Crystal record: HfTa3Cr2C6 (C2)

The starting structure is that of TaC (Fm-3m), with 1/6 of the Ta replaced by Hf and 1/3 of the Ta replaced by Cr in one ordered arrangement.

How was it computed?
VASP relaxed the cell in PBEsol, with PBE PAW potentials (C, Cr_pv, Hf_pv, Ta_pv), a 520 eV cutoff, Gaussian smearing of 0.1 eV. That geometry also served for r2SCAN (VASP).

Computing times, on virtual CPUs of a shared server
Method | k-points | One run
PBEsol (VASP) | 8×8×7 | 3.9 min on 16 CPUs
r2SCAN (VASP) | 8×8×7 | 10 min on 16 CPUs
One run is the wall time to compute the 12-atom cell from scratch, at fixed geometry with those k-points, plus any analysis of its bands, orbitals and charges, which differs between methods.

The density of states is a broadened average over interpolated bands, and can be 20% or more from the value at the Fermi level itself. The formation energy's elemental references include diamond-cubic C. The spins were started parallel.

Where are the atoms?
The crystal is monoclinic, C2 (No. 5), with a = 5.400 Å, b = 9.163 Å, c = 5.400 Å, β = 109.5°. Its sites are C 4c (0.246, 0.341, 0.746), 4c (0.247, 0.161, 0.252), 4c (0.254, 0.498, 0.254); Cr 2a (0, 0.002, 0), 2b (0, 0.501, 1/2); Hf 2a (0, 0.667, 0); Ta 2a (0, 0.334, 0), 2b (0, 0.832, 1/2), 2b (0, 0.164, 1/2).

What does the calculation predict?
Property | Method and value
Formation energy (eV/atom) | PBEsol gives −0.415
Spin moment per atom (μB) | PBEsol gives 0.32, r2SCAN gives 0.41
Volume per atom (Å³) | PBEsol gives 10.49
Density of states within 0.4 eV of E_F (states/eV per atom) | PBEsol gives 0.44, r2SCAN gives 0.24

It has no band gap in PBEsol.